WCr7N8 (P3m1)

WCr7N8 was derived from WMo7N8 (P3m1; itself made from MoN by substitution) by replacing Mo by Cr.

How was it computed?
The geometry is from PBEsol (VASP, 520 eV cutoff) under symmetry constraints. Values from the machine-learned potential PET-OMat-S follow a separate relaxation.

Computing times, on virtual CPUs of a shared server
Method | k-points | One run
PBEsol (VASP) | 6×6×5 | 5 min on 2 CPUs
PET-OMat-S | n/a | under 1 s on 1 CPU
One run is the wall time to compute the 16-atom cell from scratch, at fixed geometry with those k-points, plus any analysis of its bands, orbitals and charges, which differs between methods.

The properties listed below are for a state with no moment on Cr. The density of states is a broadened average over interpolated bands, and can be 20% or more from the value at the Fermi level itself.

Where are the atoms?
The crystal is trigonal (P3m1). Its primitive cell in extended XYZ format, in Å:
16
Lattice="5.4073 0 0 -2.7037 4.6829 0 0 0 5.1717" pbc="T T T"
N 4.031 0.795 3.889
N 1.327 3.888 1.238
N 0 1.589 1.238
N 2.704 3.093 3.889
N 1.377 0.795 3.889
N -1.327 3.888 1.238
N 2.704 1.561 1.177
N 0 3.122 3.76
Cr 1.445 2.287 2.546
Cr -1.252 2.399 5.126
Cr 0 4.568 5.126
Cr 2.704 0.108 2.546
Cr 3.962 2.287 2.546
Cr 1.252 2.399 5.126
Cr 0 0 5.102
W 0 0 2.527

What does the calculation predict?
Property | Method and value
Formation energy (eV/atom) | PBEsol gives −0.690, PET-OMat-S gives −0.539
Volume per atom (Å³) | PBEsol gives 8.18, PET-OMat-S gives 8.51
Density of states within 0.4 eV of E_F (states/eV per atom) | PBEsol gives 0.64

It has no band gap in PBEsol, and the states at the Fermi level are mainly Cr d.

What is known of its stability?
At 0 K, PET-OMat-S finds it unstable, with imaginary vibration at the zone centre (down to 102i cm⁻¹).